SnBiF (P3m1)

This crystal was built from SnAsF (P3m1; itself made from SnS2 by substitution) by replacing As by Bi.

Method
VASP relaxed the cell in PBE+D3(BJ), with PBE PAW potentials (F, Sn_d, Bi_d), a 520 eV cutoff, Gaussian smearing of 0.1 eV. That geometry also served for r2SCAN+rVV10 (VASP).

Computing times, on virtual CPUs of a shared server
Method | k-points | One run
PBE+D3(BJ) (VASP) | 11×11×8 | 2.6 min on 1 CPU
r2SCAN+rVV10 (VASP) | 11×11×8 | 11 min on 2 CPUs
One run is the wall time to compute the 3-atom cell from scratch, at fixed geometry with those k-points, plus any analysis of its bands, orbitals and charges, which differs between methods.

The cell's proportions changed by 66% as it relaxed. A machine-learned potential finds that this structure, once disturbed, distorts and gains at least 71 meV per atom. The relaxed crystal lies within 0.1 Å of the higher symmetry P-6m2. In a test of crystals so near a higher symmetry, about one in twenty had stopped over 1 meV per atom short of its minimum. The density of states is a broadened average over interpolated bands, and can be 20% or more from the value at the Fermi level itself. The Fermi velocity is from interpolated bands, which at times puts it 10 to 20% too low.

Structure
The crystal is trigonal (P3m1). Its primitive cell in extended XYZ format, in Å:
3
Lattice="4.7276 0 0 -2.3638 4.0942 0 0 0 3.3572" pbc="T T T"
F 2.364 1.365 2.788
Bi 0 2.729 1.123
Sn 0 0 2.803

Properties
Formation energy (eV/atom): PBE+D3(BJ) gives −0.834
Volume per atom (Å³): PBE+D3(BJ) gives 21.66
Density of states at E_F (states/eV per atom): PBE+D3(BJ) gives 0.53, r2SCAN+rVV10 gives 0.46
Mean Fermi velocity (10⁵ m/s): PBE+D3(BJ) gives 6.7, r2SCAN+rVV10 gives 7.5

It has no band gap in PBE+D3(BJ). With 14×14×11 k-points in place of 11×11×8, PBE+D3(BJ) gives a mean Fermi velocity of 7.3 × 10⁵ m/s. Local-orbital optB88-vdW in the program CP2K disagrees on the volume per atom, giving 23.43 Å³.